Relaxed structures: Hf2Ta3Si4

Films of Hf2Ta3Si4 were cut with (010) or (100) faces. Each has the bulk's composition, and bare surfaces. Indices refer to the conventional cell of the ordered crystal (P21/c). The in-plane lattice was held at the bulk's, and all atoms relaxed.

The (010) surface of Hf2Ta3Si4 (P21/c), 10.2 Å film, relaxed in r2SCAN:
27
Lattice="6.6619 0.0038 0 -2.2677 6.4347 0 0 0 22.2057" pbc="T T F"
Ta 1.26 1.429 6.584
Si 5.757 0.087 6.808
Hf -1.175 4.621 6.799
Si 3.417 2.702 7.237
Ta 3.305 0.021 7.75
Si 1.159 3.724 7.723
Si 0.803 0.112 8.624
Hf 5.55 2.046 8.86
Ta 3.282 4.844 8.903
Hf 2.244 2.049 9.893
Ta -0.053 4.813 9.864
Si 4.17 0.084 10.245
Si 4.388 3.722 10.878
Ta 0 0 11.103
Si 0.006 2.717 11.327
Si 0.225 6.355 11.961
Ta 4.447 1.625 12.342
Hf 2.15 4.389 12.313
Ta 1.112 1.594 13.302
Hf -1.156 4.393 13.346
Si 3.591 6.327 13.582
Si 3.235 2.715 14.483
Ta 1.089 6.417 14.456
Si 0.977 3.737 14.969
Hf 5.57 1.817 15.407
Si -1.363 6.351 15.398
Ta 3.134 5.009 15.622

The (010) surface of Hf2Ta3Si4 (P21/c), 10.2 Å film, relaxed in PBEsol:
27
Lattice="6.6336 0.0001 0 -2.2616 6.4083 0 0 0 22.2057" pbc="T T F"
Ta 1.246 1.423 6.595
Si 5.717 0.078 6.816
Hf -1.172 4.604 6.817
Si 3.408 2.682 7.257
Si 1.149 3.705 7.743
Ta 3.286 0.021 7.761
Si 0.799 0.117 8.637
Hf 5.525 2.041 8.867
Ta 3.265 4.817 8.909
Hf 2.235 2.042 9.899
Ta -0.054 4.793 9.866
Si 4.156 0.087 10.244
Si 4.363 3.707 10.882
Ta 0 0 11.103
Si 0.009 2.702 11.324
Si 0.216 6.321 11.962
Ta 4.426 1.616 12.34
Hf 2.137 4.366 12.306
Ta 1.107 1.591 13.297
Hf -1.153 4.368 13.338
Si 3.573 6.291 13.568
Ta 1.086 6.387 14.445
Si 3.223 2.703 14.463
Si 0.964 3.727 14.948
Hf 5.544 1.805 15.389
Si -1.345 6.331 15.39
Ta 3.126 4.985 15.611

The (100) surface of Hf2Ta3Si4 (P21/c), 12.8 Å film, relaxed in r2SCAN:
36
Lattice="6.8169 0 0 0 6.6619 0 0 0 24.8387" pbc="T T F"
Si 3.517 1.107 6.499
Si 6.708 4.438 6.499
Hf 1.17 2.219 7.316
Hf 2.238 5.55 7.316
Ta 4.641 3.22 7.554
Ta 5.584 6.55 7.554
Si 0.825 0.217 9.122
Si 2.584 3.548 9.122
Ta 3.41 1.043 9.246
Si 5.941 1.878 9.219
Ta 6.815 4.374 9.246
Si 4.284 5.209 9.219
Ta 1.212 2.186 10.802
Ta 2.196 5.517 10.802
Hf 4.573 3.271 11.177
Hf 5.652 6.602 11.177
Si 3.187 1.052 11.929
Si 0.222 4.383 11.929
Si 6.595 2.126 12.909
Si 3.63 5.457 12.909
Hf 2.244 3.238 13.662
Hf 1.165 6.569 13.662
Ta 4.621 0.992 14.037
Ta 5.604 4.323 14.037
Si 2.533 1.301 15.62
Ta 0.002 2.136 15.592
Si 0.876 4.632 15.62
Ta 3.407 5.467 15.592
Si 4.233 2.962 15.717
Si 5.992 6.293 15.717
Ta 2.176 3.29 17.285
Ta 1.233 6.621 17.285
Hf 4.579 0.96 17.522
Hf 5.647 4.291 17.522
Si 0.109 2.072 18.339
Si 3.3 5.403 18.339

The (100) surface of Hf2Ta3Si4 (P21/c), 12.8 Å film, relaxed in PBEsol:
36
Lattice="6.7915 0 0 0 6.6336 0 0 0 24.8387" pbc="T T F"
Si 3.5 1.114 6.524
Si 6.687 4.431 6.524
Hf 1.154 2.212 7.338
Hf 2.242 5.529 7.338
Ta 4.63 3.218 7.57
Ta 5.557 6.535 7.57
Si 0.824 0.214 9.13
Si 2.572 3.531 9.13
Si 5.914 1.877 9.242
Si 4.273 5.194 9.242
Ta 3.397 1.041 9.255
Ta 6.79 4.358 9.255
Ta 1.207 2.178 10.81
Ta 2.189 5.495 10.81
Hf 4.553 3.262 11.188
Hf 5.634 6.579 11.188
Si 3.176 1.054 11.929
Si 0.22 4.371 11.929
Si 6.571 2.111 12.91
Si 3.616 5.428 12.91
Hf 2.238 3.22 13.651
Hf 1.157 6.537 13.651
Ta 4.603 0.987 14.029
Ta 5.584 4.304 14.029
Si 2.519 1.288 15.597
Ta 0.001 2.124 15.584
Si 0.877 4.605 15.597
Ta 3.395 5.441 15.584
Si 4.22 2.951 15.708
Si 5.967 6.268 15.708
Ta 2.161 3.264 17.269
Ta 1.234 6.581 17.269
Hf 4.55 0.953 17.5
Hf 5.638 4.27 17.5
Si 0.105 2.051 18.315
Si 3.291 5.368 18.315
